Relaxed structures: MnCo3Ga2

One point defect at a time was put into MnCo3Ga2: Ga-on-Mn antisite; Co vacancy (14-fold site). The perfect cell has 24 atoms. Its lattice was held, and the atoms relaxed.

MnCo3Ga2 (Cmmm), spin-polarized, relaxed in r2SCAN:
{"group": "Cmmm", "cell": {"a": 4.015, "b": 12.034, "c": 2.903}, "sites": [["Co", "2c", 0, 0.5, 0.5], ["Co", "4j", 0, 0.1702, 0.5], ["Ga", "4i", 0, 0.3386, 0], ["Mn", "2a", 0, 0, 0]]}

A neutral Ga-on-Mn antisite in MnCo3Ga2 (Cmmm), 24-atom cell, spin-polarized, relaxed in r2SCAN:
{"group": "C2/m", "cell": {"a": 7.059, "b": 12.034, "c": 7.059, "beta": 110.67}, "sites": [["Co", "4i", 0.1264, 0, 0.3725], ["Co", "4i", 0.1272, 0.5, 0.8738], ["Co", "8j", 0.1228, 0.1693, 0.8774], ["Co", "8j", 0.1259, 0.3306, 0.3741], ["Ga", "2a", 0, 0, 0], ["Ga", "4g", 0, 0.339, 0], ["Ga", "4h", 0, 0.1606, 0.5], ["Ga", "8j", 0.2447, 0.3353, 0.7459], ["Mn", "2d", 0, 0.5, 0.5], ["Mn", "4i", 0.2493, 0.5, 0.2506]]}

A neutral Ga-on-Mn antisite in MnCo3Ga2 (Cmmm), 24-atom cell, spin-polarized, relaxed in PBEsol:
{"group": "C2/m", "cell": {"a": 6.997, "b": 11.888, "c": 6.997, "beta": 110.87}, "sites": [["Co", "4i", 0.1246, 0.5, 0.8722], ["Co", "4i", 0.1279, 0, 0.3751], ["Co", "8j", 0.1236, 0.168, 0.876], ["Co", "8j", 0.1256, 0.333, 0.3749], ["Ga", "2a", 0, 0, 0], ["Ga", "4g", 0, 0.3385, 0], ["Ga", "4h", 0, 0.161, 0.5], ["Ga", "8j", 0.2456, 0.3349, 0.7462], ["Mn", "2d", 0, 0.5, 0.5], ["Mn", "4i", 0.2498, 0, 0.7504]]}

A neutral Co vacancy (14-fold site) in MnCo3Ga2 (Cmmm), 24-atom cell, spin-polarized, relaxed in r2SCAN:
23
Lattice="2.0075 -6.0172 2.9028 2.0075 6.0172 2.9028 -4.0149 0 5.8056" pbc="T T T"
Ga 2.007 -1.952 2.914
Mn 0.001 0.002 2.894
Co -1.975 0.004 4.35
Co 2.023 3.989 4.348
Co 2.003 -3.956 4.393
Co 0 -2.078 4.354
Co 1.975 0.004 4.359
Co 0 2.029 4.354
Ga -0.026 -4.071 5.827
Ga -2.007 -1.952 5.794
Ga 2.006 -1.933 5.818
Mn -0.001 0.002 5.814
Ga -2.031 1.936 5.796
Ga 2.033 1.946 5.784
Ga 0.002 4.084 5.793
Co 0.004 2.061 7.219
Co -0.016 -2.029 7.263
Co -2.007 -0.006 7.257
Co 2.007 0.025 7.257
Co -2.007 3.946 7.257
Mn -2.007 -6.006 8.699
Mn -0.001 0.011 8.718
Ga -1.984 1.936 8.718

A neutral Co vacancy (14-fold site) in MnCo3Ga2 (Cmmm), 24-atom cell, spin-polarized, relaxed in PBEsol:
23
Lattice="1.9847 -5.944 2.8809 1.9847 5.944 2.8809 -3.9694 0 5.7618" pbc="T T T"
Mn -0.001 -0.001 2.883
Co 0 -2.03 4.321
Co -1.958 -0.034 4.336
Co 1.958 -0.034 4.307
Co 0 1.983 4.321
Co 1.953 4.011 4.297
Co 1.983 -3.966 4.388
Ga -2.062 1.925 5.724
Ga 2.068 1.935 5.693
Ga -0.084 -4.009 5.831
Ga -1.978 -1.99 5.795
Ga 1.976 -1.921 5.764
Mn 0.001 -0.001 5.759
Ga 0.008 4.023 5.76
Co 0.002 1.978 7.135
Co 0.031 -1.933 7.227
Co -1.985 -0.01 7.202
Co 1.985 0.051 7.202
Co -1.985 3.952 7.202
Mn -1.986 -5.896 8.603
Ga -1.991 -1.99 8.609
Mn 0.001 0.048 8.682
Ga -1.907 1.925 8.68
